Relaxed structures: TiTaAlC

One point defect at a time was put into TiTaAlC: Ta-on-Al antisite (next to 6 Al and 6 Ta); Ne interstitial. The perfect cell has 32 atoms. Its lattice was held, and the atoms relaxed.

A neutral Ta-on-Al antisite (next to 6 Al and 6 Ta) in TiTaAlC (P-6m2), 32-atom cell, relaxed in r2SCAN:
{"group": "P-6m2", "cell": {"a": 6.111, "c": 13.852}, "sites": [["Al", "1b", 0, 0, 0.5], ["Al", "3j", 0.3453, 0.1727, 0], ["Al", "3k", 0.0017, 0.5009, 0.5], ["C", "2i", "2/3", "1/3", 0.2587], ["C", "6n", 0.1658, 0.3316, 0.2561], ["Ta", "1c", "1/3", "2/3", 0], ["Ta", "2g", 0, 0, 0.1622], ["Ta", "6n", 0.5005, 0.0009, 0.1656], ["Ti", "2h", "1/3", "2/3", 0.3385], ["Ti", "6n", 0.3314, 0.1657, 0.3392]]}

A neutral Ta-on-Al antisite (next to 6 Al and 6 Ta) in TiTaAlC (P-6m2), 32-atom cell, relaxed in PBEsol:
{"group": "P-6m2", "cell": {"a": 6.085, "c": 13.779}, "sites": [["Al", "1b", 0, 0, 0.5], ["Al", "3j", 0.343, 0.1715, 0], ["Al", "3k", 0.0015, 0.5007, 0.5], ["C", "2i", "2/3", "1/3", 0.2586], ["C", "6n", 0.1658, 0.3317, 0.2564], ["Ta", "1c", "1/3", "2/3", 0], ["Ta", "2g", 0, 0, 0.1631], ["Ta", "6n", 0.5003, 0.0005, 0.1658], ["Ti", "2h", "1/3", "2/3", 0.3385], ["Ti", "6n", 0.3315, 0.1658, 0.3391]]}

A neutral Ne interstitial in TiTaAlC (P-6m2), 32-atom cell, relaxed in r2SCAN:
{"group": "P3m1", "cell": {"a": 6.111, "c": 13.852}, "sites": [["Al", "1b", "1/3", "2/3", 0.5012], ["Al", "1c", "2/3", "1/3", 0.0013], ["Al", "3d", 0.1657, 0.3315, 0.0017], ["Al", "3d", 0.3847, 0.1924, 0.4912], ["C", "1a", 0, 0, 0.2551], ["C", "1a", 0, 0, 0.7469], ["C", "3d", 0.0023, 0.5012, 0.2523], ["C", "3d", 0.5001, 0.0003, 0.7507], ["Ne", "1a", 0, 0, 0.5626], ["Ta", "1b", "1/3", "2/3", 0.1608], ["Ta", "1b", "1/3", "2/3", 0.844], ["Ta", "3d", 0.3319, 0.166, 0.1612], ["Ta", "3d", 0.3323, 0.1661, 0.8415], ["Ti", "1c", "2/3", "1/3", 0.3295], ["Ti", "1c", "2/3", "1/3", 0.6666], ["Ti", "3d", 0.1675, 0.3351, 0.3368], ["Ti", "3d", 0.1736, 0.3473, 0.669]]}

A neutral Ne interstitial in TiTaAlC (P-6m2), 32-atom cell, relaxed in PBEsol:
{"group": "P3m1", "cell": {"a": 6.085, "c": 13.779}, "sites": [["Al", "1b", "1/3", "2/3", 0.5014], ["Al", "1c", "2/3", "1/3", 0.0014], ["Al", "3d", 0.1659, 0.3317, 0.0017], ["Al", "3d", 0.3842, 0.1921, 0.4912], ["C", "1a", 0, 0, 0.2552], ["C", "1a", 0, 0, 0.7467], ["C", "3d", 0.0023, 0.5011, 0.2526], ["C", "3d", 0.5003, 0.0005, 0.7507], ["Ne", "1a", 0, 0, 0.5607], ["Ta", "1b", "1/3", "2/3", 0.1614], ["Ta", "1b", "1/3", "2/3", 0.8432], ["Ta", "3d", 0.3319, 0.1659, 0.1618], ["Ta", "3d", 0.3321, 0.1661, 0.8411], ["Ti", "1c", "2/3", "1/3", 0.3297], ["Ti", "1c", "2/3", "1/3", 0.6669], ["Ti", "3d", 0.1675, 0.3351, 0.3367], ["Ti", "3d", 0.1735, 0.347, 0.6692]]}
